Relaxed structures: Fe2CuCo2NiGa2

Superlattices of Fe2CuCo2NiGa2 and Fe2CuCo2NiCd2 were built with (001) interfaces. Each has n planes of Ga and then n of Cd, and n was varied. Each stands free: its atoms and lattice relaxed, so the two kinds of layer share one in-plane lattice. The two pure crystals are given unstrained, in the same structure.

Fe2CuCo2NiCdGa (Pmm2), 3 + 3 superlattice, spin-polarized, relaxed in PBEsol:
{"group": "Pmm2", "cell": {"a": 3.796, "b": 3.799, "c": 20.144}, "sites": [["Cd", "1b", 0, 0.5, 0.5832], ["Cd", "1c", 0.5, 0, 0.4073], ["Cd", "1c", 0.5, 0, 0.759], ["Co", "1a", 0, 0, 0.0047], ["Co", "1a", 0, 0, 0.3192], ["Co", "1a", 0, 0, 0.6709], ["Co", "1d", 0.5, 0.5, 0.1624], ["Co", "1d", 0.5, 0.5, 0.4952], ["Co", "1d", 0.5, 0.5, 0.8497], ["Cu", "1a", 0, 0, 0.1631], ["Cu", "1a", 0, 0, 0.4957], ["Cu", "1a", 0, 0, 0.8452], ["Fe", "1b", 0, 0.5, 0.0824], ["Fe", "1b", 0, 0.5, 0.4064], ["Fe", "1b", 0, 0.5, 0.7513], ["Fe", "1c", 0.5, 0, 0.2443], ["Fe", "1c", 0.5, 0, 0.5874], ["Fe", "1c", 0.5, 0, 0.926], ["Ga", "1b", 0, 0.5, 0.2426], ["Ga", "1b", 0, 0.5, 0.9267], ["Ga", "1c", 0.5, 0, 0.0825], ["Ni", "1d", 0.5, 0.5, 0.0043], ["Ni", "1d", 0.5, 0.5, 0.3198], ["Ni", "1d", 0.5, 0.5, 0.6707]]}
